Relaxed structures: SrAg4Bi2

In SrAg4Bi2, every Bi atom was replaced by As or Sb. Each began in the structure of SrAg4Bi2, and the atoms and the lattice relaxed within its symmetry.

SrAg4As2 (R-3m), relaxed in PBE (VASP):
{"group": "R-3m", "cell": {"a": 4.615, "c": 24.417}, "sites": [["Ag", "6c", 0, 0, 0.1454], ["Ag", "6c", 0, 0, 0.4299], ["As", "6c", 0, 0, 0.2562], ["Sr", "3a", 0, 0, 0]]}

SrAg4Sb2 (R-3m), relaxed in PBE (VASP):
{"group": "R-3m", "cell": {"a": 4.785, "c": 25.391}, "sites": [["Ag", "6c", 0, 0, 0.1426], ["Ag", "6c", 0, 0, 0.4341], ["Sb", "6c", 0, 0, 0.2549], ["Sr", "3a", 0, 0, 0]]}

SrAg4Sb2 (R-3m), held on the lattice of SrAg4Bi2, relaxed in PBE (VASP):
{"group": "R-3m", "cell": {"a": 4.887, "c": 25.637}, "sites": [["Ag", "6c", 0, 0, 0.1419], ["Ag", "6c", 0, 0, 0.4333], ["Sb", "6c", 0, 0, 0.2534], ["Sr", "3a", 0, 0, 0]]}
